Trigonal Ge2As2STe4 from first principles

Ge2As2STe4 was built from Ge2Bi2STe4 (R3m; itself made from Ge2Bi2Te5 by substitution) by replacing Bi by As.

We optimised the atoms and lattice with plane-wave rev-vdW-DF2 in VASP, keeping the symmetry.

Computing times, on virtual CPUs of a shared server
Method | k-points | One run
rev-vdW-DF2 (VASP) | 10×10×10 | 3.8 min on 16 CPUs
One run is the wall time to compute the 9-atom cell from scratch, at fixed geometry with those k-points, plus any analysis of its bands, orbitals and charges, which differs between methods.

Spin-orbit coupling is left out of the properties listed below, though the crystal holds Te. The formation energy's elemental references include the S8 molecule.

data_Ge2As2STe4
_symmetry_space_group_name_H-M 'R3m'
_symmetry_Int_Tables_number 160
_cell_length_a 4.03
_cell_length_b 4.03
_cell_length_c 51.291
_cell_angle_alpha 90
_cell_angle_beta 90
_cell_angle_gamma 120
loop_
_atom_site_label
_atom_site_fract_x
_atom_site_fract_y
_atom_site_fract_z
S1 0 0 0.6025
Ge1 0 0 0.9147
Ge2 0 0 0.5065
Te1 0 0 0.3953
Te2 0 0 0.2033
Te3 0 0 0.7965
Te4 0 0 0.993
As1 0 0 0.0974
As2 0 0 0.6909

Method | Band gap (eV) | Formation energy (eV/atom) | Volume per atom (Å³)
rev-vdW-DF2 | 0.31 | −0.079 | 26.72

In rev-vdW-DF2 the gap is indirect.